Orthorhombic W2CuNi from first principles

W2CuNi was built from W2RuNi (Pmm2; itself made from WIr by substitution) by replacing Ru by Cu.

The DFT code relaxed the cell in r2SCAN, with the DFT code's soft PAW datasets, plane waves to 500 eV, Gaussian smearing of 0.1 eV. A copy was also relaxed with the hybrid HSE06 and PBEsol.

Computing times, on virtual CPUs of a shared AMD EPYC server
Method | k-points | One run
r2SCAN | 14×9×8 | 85 s on 1 CPU
PBEsol | 14×9×8 | 64 s on 1 CPU
r2SCAN (second run) | 14×9×8 | 58 s on 1 CPU
HSE06 | 11×7×7 | 2.1 min on 4 CPUs
One run is the wall time to compute the 4-atom cell from scratch, at fixed geometry with those k-points, plus any analysis of its bands, orbitals and charges, which differs between methods.

A machine-learned potential finds that this structure, once disturbed, distorts and gains at least 55 meV per atom. The properties listed below are for a state with no moment on Ni. The Fermi velocity is from interpolated bands, which at times puts it 10 to 20% too low. HSE06 tends to make a metal's bands too wide and its moments too large, so a GGA is often nearer to measurement. The density of states is a broadened average over interpolated bands, and can be 20% or more from the value at the Fermi level itself.

The crystal is orthorhombic, Pmm2 (No. 25), with a = 2.649 Å, b = 4.312 Å, c = 4.693 Å. Its sites are Ni 1c (1/2, 0, 0.650); Cu 1d (1/2, 1/2, 0.349); W 1a (0, 0, 0.167), 1b (0, 1/2, 0.834).

At 0 K, r2SCAN finds it unstable, with imaginary vibration at the zone centre (down to 39i cm⁻¹). In r2SCAN it is unstable against its elements.

Formation energy (eV/atom): r2SCAN gives 0.243, HSE06 gives 0.348, PBEsol gives 0.190
Volume per atom (Å³): r2SCAN gives 13.40, HSE06 gives 13.39, PBEsol gives 13.24
Density of states at E_F (states/eV per atom): r2SCAN gives 0.67, HSE06 gives 0.41, PBEsol gives 0.73
Highest phonon at Γ (cm⁻¹): r2SCAN gives 246, HSE06 gives 247, PBEsol gives 247
Mean Fermi velocity (10⁵ m/s): r2SCAN gives 3.6, HSE06 gives 5.1, PBEsol gives 3.4

It has no band gap in r2SCAN, and the states at the Fermi level are mainly W d and Ni d. It has none in HSE06 either.